Tetragonal LiKPdH2 from first principles

LiKPdH2 was built from RbKPdH2 (I4mm) by replacing Rb by Li.

We optimised the atoms and lattice with plane-wave r2SCAN in VASP, keeping the symmetry. For comparison we relaxed it with PBEsol (Quantum ESPRESSO) and the machine-learned potential PET-OMAD-S.

Computing times, on virtual CPUs of a shared Intel Xeon server
Method | k-points | One run
r2SCAN (VASP) | 10×10×10 | not given
r2SCAN (GPAW) | 10×10×10 | 5.5 min on 8 CPUs
PBEsol (Quantum ESPRESSO) | 10×10×10 | not given
MGGAC (VASP) | 10×10×10 | not given
HSE06 (VASP) | 10×10×10 | not given
PET-OMAD-S | n/a | under 1 s on 1 CPU
One run is the wall time to compute the 5-atom cell from scratch, at fixed geometry with those k-points, plus any analysis of its bands, orbitals and charges, which differs between methods. HSE06 (VASP) takes its exact exchange from every second k-point along each axis.

The cell's proportions changed by 25% as it relaxed. The density of states is a broadened average over interpolated bands, and can be 20% or more from the value at the Fermi level itself.

The crystal is tetragonal (I4mm). Its primitive cell in extended XYZ format, in Å:
5
Lattice="-3.5188 0 0 0 3.5188 0 1.7594 -1.7594 -6.5817" pbc="T T T"
H -1.759 1.759 -0.131
H 0 0 -3.374
K -1.759 1.759 -2.713
Li -1.759 1.759 -5.978
Pd 0 0 -5.067

Property | r2SCAN | PBEsol | PET-OMAD-S
Formation energy (eV/atom) | −0.299 | −0.259 | −0.270
Volume per atom (Å³) | 16.30 | 15.73 | 15.53
Bulk modulus (GPa) | n/a | n/a | 25
Density of states at E_F (states/eV per atom) | 0.04 | 0.07 | n/a
Highest phonon at Γ (cm⁻¹) | n/a | 1825 | 1849

It has no band gap in r2SCAN, and the states at the Fermi level are mainly Pd p and Pd d.

At 0 K, PBEsol finds it unstable, with imaginary vibration at the zone centre (down to 76i cm⁻¹).